Crystal record: MoAl3Cu2 (P4/mmm)

MoAl3Cu2 was built from MoPt3Cu2 (P4/mmm) by replacing Pt by Al.

How was it computed?
Our DFT code relaxed the cell in r2SCAN, with our DFT code's soft PAW datasets, plane waves to 500 eV, Gaussian smearing of 0.1 eV. A copy was also relaxed with the hybrid HSE06 (our DFT code).

Computing times, on virtual CPUs of a shared AMD EPYC server
Method | k-points | One run
r2SCAN (our DFT code) | 13×13×3 | 20 s on 1 CPU
LAK (VASP) | 13×13×3 | not given
HSE06 (our DFT code) | 11×11×3 | 26 s on 4 CPUs
One run is the wall time to compute the 6-atom cell from scratch, at fixed geometry with those k-points, plus any analysis of its bands, orbitals and charges, which differs between methods.

A machine-learned potential finds that this structure, once disturbed, distorts and gains at least 6 meV per atom. The plasma energy is the unscreened one, from the bands' slopes on the Fermi surface, which was sampled on a fine grid of its own, and not on the k-mesh. It is not the plasmon's energy, which is shifted by transitions between bands. Among metals that have been measured, Drude fits to optical data mostly come within 10% of such values for simple and noble metals. They are up to about 40% lower for transition metals and their compounds, and lower still for strongly correlated ones. The mean over directions is a root mean square. The product ρλ of resistivity and mean free path follows from the Fermi surface alone, which was sampled on a fine grid of its own, and not on the k-mesh. It assumes one mean free path λ for all electrons, and gives neither ρ nor λ by itself. The smaller it is, the less resistivity a thin film's or wire's surfaces add. As a guide to real films it is rough: among metals that have been measured, fits to resistivity against thickness match it for some, and are larger for most, at times tenfold. The mean over directions is a harmonic one. HSE06 tends to make a metal's bands too wide and its moments too large, so a GGA is often nearer to measurement.

Where are the atoms?
data_MoAl3Cu2
_symmetry_space_group_name_H-M 'P4/mmm'
_symmetry_Int_Tables_number 123
_cell_length_a 2.734
_cell_length_b 2.734
_cell_length_c 11.027
_cell_angle_alpha 90
_cell_angle_beta 90
_cell_angle_gamma 90
loop_
_atom_site_label
_atom_site_fract_x
_atom_site_fract_y
_atom_site_fract_z
Cu1 0 0 0.3426
Mo1 0 0 0
Al1 0.5 0.5 0.5
Al2 0.5 0.5 0.1844

What is known of its stability?
At 0 K, PBEsol in our DFT code finds no imaginary vibration at the zone centre.

What does the calculation predict?
Property | Method and value
Formation energy (eV/atom) | r2SCAN gives −0.133, HSE06 gives −0.108
Volume per atom (Å³) | r2SCAN gives 13.74, HSE06 gives 13.94
Drude plasma energy (mean over directions), in eV | r2SCAN gives 6.35
Resistivity times mean free path, ρλ (mean over directions), in 10⁻¹⁶ Ω m² | r2SCAN gives 8.30

It has no band gap in r2SCAN. It has none in HSE06 either. The force field EAM disagrees on the volume per atom, giving 15.55 Å³. mBEEF in the program VASP has no result, as it relaxes the crystal to another structure.